Relaxed structures: Pb3ZrTi2O9

A uniaxial stress strained Pb3ZrTi2O9 along [010]. Positive strain is tensile. Indices refer to the conventional cell of the ordered crystal (Cmm2). On the tetragonal axes of the simpler crystal in which Ti and Zr aren't told apart, [010] is of the type <110>. The atoms and the rest of the lattice relaxed, so that the only stress is the imposed one.

Pb3ZrTi2O9 (Cmm2), +1.2% uniaxial strain along [010], relaxed in PBE (Quantum ESPRESSO):
{"group": "Cmm2", "cell": {"a": 5.592, "b": 16.924, "c": 4.489}, "sites": [["O", "2a", 0, 0, 0.0195], ["O", "4c", 0.25, 0.25, 0.483], ["O", "4e", 0, 0.3296, 0.9744], ["O", "8f", 0.241, 0.413, 0.4886], ["Pb", "2b", 0, 0.5, 0.1456], ["Pb", "4e", 0, 0.1692, 0.1408], ["Ti", "4e", 0, 0.331, 0.5857], ["Zr", "2a", 0, 0, 0.5831]]}

Pb3ZrTi2O9 (Cmm2), +2.4% uniaxial strain along [010], relaxed in PBE (Quantum ESPRESSO):
{"group": "Cmm2", "cell": {"a": 5.606, "b": 17.124, "c": 4.402}, "sites": [["O", "2a", 0, 0, 0.0234], ["O", "4c", 0.25, 0.25, 0.4844], ["O", "4e", 0, 0.3294, 0.9793], ["O", "8f", 0.2409, 0.4129, 0.4907], ["Pb", "2b", 0, 0.5, 0.1413], ["Pb", "4e", 0, 0.1698, 0.1373], ["Ti", "4e", 0, 0.3312, 0.5825], ["Zr", "2a", 0, 0, 0.5761]]}

Pb3ZrTi2O9 (Cmm2), +3.6% uniaxial strain along [010], relaxed in PBE (Quantum ESPRESSO):
{"group": "Cmm2", "cell": {"a": 5.613, "b": 17.325, "c": 4.339}, "sites": [["O", "2a", 0, 0, 0.0258], ["O", "4c", 0.25, 0.25, 0.4856], ["O", "4e", 0, 0.3293, 0.9829], ["O", "8f", 0.2409, 0.4129, 0.4924], ["Pb", "2b", 0, 0.5, 0.1382], ["Pb", "4e", 0, 0.1703, 0.1352], ["Ti", "4e", 0, 0.3315, 0.5798], ["Zr", "2a", 0, 0, 0.5701]]}

Pb3ZrTi2O9 (Cmm2), +3.6% uniaxial strain along [010], other dimensions held, relaxed in PBE (Quantum ESPRESSO):
{"group": "Cmm2", "cell": {"a": 5.574, "b": 17.325, "c": 4.594}, "sites": [["O", "2a", 0, 0, 0.009], ["O", "4c", 0.25, 0.25, 0.4806], ["O", "4e", 0, 0.3296, 0.9629], ["O", "8f", 0.242, 0.413, 0.4871], ["Pb", "2b", 0, 0.5, 0.1584], ["Pb", "4e", 0, 0.1689, 0.1543], ["Ti", "4e", 0, 0.3311, 0.5861], ["Zr", "2a", 0, 0, 0.5869]]}
